Tetragonal Mn6CuZnN2 from first principles

Mn6CuZnN2 was derived from Mn6AgZnN2 (P4/mmm; itself made from Mn3AgN by substitution) by replacing Ag by Cu.

Structure relaxed by LDA in the program VASP. Also run on that structure: all-electron PBEsol (FLEUR). Relaxed separately: the machine-learned potential SevenNet-0.

Computing times, on virtual CPUs of a shared server
Method | k-points | One run
LDA (VASP) | 9×9×5 | not given
PBEsol (FLEUR) | 9×9×5 | 19 min on 8 CPUs
SevenNet-0 | n/a | under 1 s on 1 CPU
One run is the wall time to compute the 10-atom cell from scratch, at fixed geometry with those k-points, plus any analysis of its bands, orbitals and charges, which differs between methods.

The density of states is a broadened average over interpolated bands, and can be 20% or more from the value at the Fermi level itself. The formation energy's elemental references include antiferromagnetic fcc Mn. The spins were started parallel, and another order may lie lower.

Property | LDA | SevenNet-0 | PBEsol
Formation energy (eV/atom) | −0.296 | −0.194 | n/a
Spin moment per atom (μB) | 0.60 | n/a | 0.74
Volume per atom (Å³) | 9.96 | 11.07 | n/a
Bulk modulus (GPa) | n/a | 116 | n/a
Density of states at E_F (states/eV per atom) | 1.23 | n/a | 0.97

It has no band gap in LDA, and the states at the Fermi level are mainly Mn d. In Quantum ESPRESSO, LDA gives a spin moment per atom of 0.68 μB and a density of states at E_F of 1.13 states/eV per atom.

At 0 K, SevenNet-0 finds no imaginary vibration in a supercell of 40 atoms.

The crystal is tetragonal, P4/mmm (No. 123), with a = 3.678 Å, c = 7.360 Å. Its sites are N 2h (1/2, 1/2, 0.250); Mn 1c (1/2, 1/2, 0), 4i (0, 1/2, 0.247), 1d (1/2, 1/2, 1/2); Zn 1b (0, 0, 1/2); Cu 1a (0, 0, 0).